Computed properties of In4BN2Sb3 (R3m)

This crystal was built from In4AlN2As3 (R3m; itself made from InAs by substitution) by replacing As by Sb, then replacing Al by B.

The DFT code relaxed the cell in r2SCAN, with the DFT code's soft PAW datasets, plane waves to 500 eV, Gaussian smearing of 0.1 eV. A copy was also relaxed with the hybrid HSE06 and PBEsol.

Computing times, on virtual CPUs of a shared AMD EPYC server
Method | k-points | One run
r2SCAN | 8×8×8 | 3.3 min on 1 CPU
PBEsol | 8×8×8 | 98 s on 1 CPU
r2SCAN+D3(BJ)-ATM | 8×8×8 | 1.9 min on 1 CPU
HSE06 | 8×8×8 | 86 s on 16 CPUs
One run is the wall time to compute the 10-atom cell from scratch, at fixed geometry with those k-points, plus any analysis of its bands, orbitals and charges, which differs between methods.

An atom moved by 0.9 Å as the cell relaxed, so its bonds may not be those that it was built with. The cell's proportions changed by 49% as it relaxed. A machine-learned potential finds that this structure, once disturbed, distorts and gains at least 31 meV per atom. HSE06 tends to make a metal's bands too wide and its moments too large, so a GGA is often nearer to measurement. The density of states is a broadened average over interpolated bands, and can be 20% or more from the value at the Fermi level itself.

data_In4BN2Sb3
_symmetry_space_group_name_H-M 'R3m'
_symmetry_Int_Tables_number 160
_cell_length_a 3.425
_cell_length_b 3.425
_cell_length_c 67.332
_cell_angle_alpha 90
_cell_angle_beta 90
_cell_angle_gamma 120
loop_
_atom_site_label
_atom_site_fract_x
_atom_site_fract_y
_atom_site_fract_z
N1 0 0 0.0019
N2 0 0 0.8106
B1 0 0 0.8319
Sb1 0 0 0.6138
Sb2 0 0 0.1837
Sb3 0 0 0.4215
In1 0 0 0.6565
In2 0 0 0.2323
In3 0 0 0.4633
In4 0 0 0.0343

Formation energy (eV/atom): r2SCAN gives 0.104, HSE06 gives 0.181, PBEsol gives 0.137
Volume per atom (Å³): r2SCAN gives 22.80, HSE06 gives 22.53, PBEsol gives 21.81
Density of states at E_F (states/eV per atom): r2SCAN gives 0.31, HSE06 gives 0.27, PBEsol gives 0.35
Highest phonon at Γ (cm⁻¹): r2SCAN gives 1045

It has no band gap in r2SCAN. It has none in HSE06 either.

At 0 K, r2SCAN finds a vibration that is very soft or unstable. In r2SCAN it is unstable against its elements.